Trigonal Zn3In2Te2 from first principles

Zn3In2Te2 was modelled from Ni3In2Te2 (R-3m) by replacing Ni by Zn.

The geometry is from r2SCAN (our DFT code, 500 eV cutoff) under symmetry constraints. Single-point runs followed with vdW-DF3-opt1 (Quantum ESPRESSO). Values from PBEsol (our DFT code) and the machine-learned potential SevenNet-0 follow a separate relaxation.

Computing times, on virtual CPUs of a shared AMD EPYC server
Method | k-points | One run
r2SCAN (our DFT code) | 9×9×9 | 66 s on 1 CPU
r2SCAN (GPAW) | 9×9×9 | not given
PBEsol (our DFT code) | 9×9×9 | 48 s on 1 CPU
vdW-DF3-opt1 (Quantum ESPRESSO) | 9×9×9 | not given
HSE06 (our DFT code) | 7×7×7 | 65 s on 8 CPUs
SevenNet-0 | n/a | under 1 s on 1 CPU
One run is the wall time to compute the 7-atom cell from scratch, at fixed geometry with those k-points, plus any analysis of its bands, orbitals and charges, which differs between methods.

A machine-learned potential finds that this structure, once disturbed, distorts and gains at least 90 meV per atom. vdW-DF3-opt1 is a nonlocal van der Waals functional of the third generation, whose exchange and kernel were fitted together to molecular dimers. The density of states is a broadened average over interpolated bands, and can be 20% or more from the value at the Fermi level itself.

The crystal is trigonal (R-3m). Its primitive cell in fractional coordinates:
a, b, c = 6.556, 6.556, 6.556 Å; α, β, γ = 51.11°, 51.11°, 51.11°
Zn 0 0 0.5
Zn 0.5 0 0
Zn 0 0.5 0
In 0 0 0
In 0.5 0.5 0.5
Te 0.3109 0.3109 0.3109
Te 0.6891 0.6891 0.6891

At 0 K, PBEsol finds it unstable, with imaginary vibration at the zone centre (down to 26i cm⁻¹). In r2SCAN it is unstable against its elements.

Method | Formation energy (eV/atom) | Volume per atom (Å³) | Bulk modulus (GPa) | Density of states at E_F (states/eV per atom)
r2SCAN | 0.047 | 22.51 | n/a | 0.44
PBEsol | 0.043 | 21.75 | n/a | 0.47
SevenNet-0 | −0.037 | 26.20 | 28 | n/a
vdW-DF3-opt1 | n/a | n/a | n/a | 0.51

It has no band gap in r2SCAN. It has none in HSE06 either.